Relaxed structures: AgPd2FeO4

Biaxial strain was applied to AgPd2FeO4 in the (001) plane. Positive strain is tensile. Indices refer to the conventional cell of the ordered crystal (C2/m). The atoms and the rest of the lattice relaxed, so that the only stress is the imposed one.

AgPd2FeO4 (C2/m), -3% biaxial strain in the (001) plane, spin-polarized, relaxed in PBEsol (VASP):
{"group": "C2/m", "cell": {"a": 11.633, "b": 2.724, "c": 6.117, "beta": 96.72}, "sites": [["Ag", "2c", 0, 0, 0.5], ["Fe", "2b", 0, 0.5, 0], ["O", "4i", 0.0805, 0.5, 0.7521], ["O", "4i", 0.0878, 0, 0.1447], ["Pd", "4i", 0.2461, 0.5, 0.8075]]}

AgPd2FeO4 (C2/m), -3% biaxial strain in the (001) plane, other dimensions held, spin-polarized, relaxed in PBEsol (VASP):
{"group": "C2/m", "cell": {"a": 11.628, "b": 2.724, "c": 5.967, "beta": 100.31}, "sites": [["Ag", "2c", 0, 0, 0.5], ["Fe", "2b", 0, 0.5, 0], ["O", "4i", 0.0777, 0.5, 0.7546], ["O", "4i", 0.0894, 0, 0.1557], ["Pd", "4i", 0.2445, 0.5, 0.8015]]}
